Relaxed structures: Mg3N2

Hydrostatic pressure was applied to Mg3N2. The atoms and the lattice relaxed at each pressure.

Mg3N2 (R-3c), relaxed in LDA (VASP):
{"group": "R-3c", "cell": {"a": 5.337, "c": 14.143}, "sites": [["Mg", "18e", 0, 0.2994, 0.75], ["N", "12c", 0, 0, 0.1453]]}

Mg3N2 (R-3c), at 4 GPa, relaxed in r2SCAN (VASP):
{"group": "R-3c", "cell": {"a": 5.331, "c": 14.071}, "sites": [["Mg", "18e", 0, 0.2987, 0.75], ["N", "12c", 0, 0, 0.1446]]}

Mg3N2 (R-3c), at 4 GPa, relaxed in PBEsol (Quantum ESPRESSO):
{"group": "R-3c", "cell": {"a": 5.342, "c": 14.12}, "sites": [["Mg", "18e", 0, 0.2998, 0.75], ["N", "12c", 0, 0, 0.145]]}

Mg3N2 (R-3c), at 4 GPa, relaxed in LDA (VASP):
{"group": "R-3c", "cell": {"a": 5.292, "c": 13.966}, "sites": [["Mg", "18e", 0, 0.2993, 0.75], ["N", "12c", 0, 0, 0.145]]}

Mg3N2 (R-3c), at 8 GPa, relaxed in r2SCAN (VASP):
{"group": "R-3c", "cell": {"a": 5.289, "c": 13.909}, "sites": [["Mg", "18e", 0, 0.2986, 0.25], ["N", "12c", 0, 0, 0.1443]]}

Mg3N2 (R-3c), at 8 GPa, relaxed in PBEsol (Quantum ESPRESSO):
{"group": "R-3c", "cell": {"a": 5.298, "c": 13.946}, "sites": [["Mg", "18e", 0, 0.2997, 0.75], ["N", "12c", 0, 0, 0.1447]]}

Mg3N2 (R-3c), at 8 GPa, relaxed in LDA (VASP):
{"group": "R-3c", "cell": {"a": 5.252, "c": 13.805}, "sites": [["Mg", "18e", 0, 0.2992, 0.25], ["N", "12c", 0, 0, 0.1447]]}

Mg3N2 (R-3c), at 16 GPa, relaxed in r2SCAN (VASP):
{"group": "R-3c", "cell": {"a": 5.22, "c": 13.623}, "sites": [["Mg", "18e", 0, 0.2983, 0.75], ["N", "12c", 0, 0, 0.1437]]}

Mg3N2 (R-3c), at 16 GPa, relaxed in PBEsol (Quantum ESPRESSO):
{"group": "R-3c", "cell": {"a": 5.224, "c": 13.642}, "sites": [["Mg", "18e", 0, 0.2994, 0.75], ["N", "12c", 0, 0, 0.1441]]}

Mg3N2 (R-3c), at 16 GPa, relaxed in LDA (VASP):
{"group": "R-3c", "cell": {"a": 5.184, "c": 13.527}, "sites": [["Mg", "18e", 0, 0.299, 0.25], ["N", "12c", 0, 0, 0.1441]]}
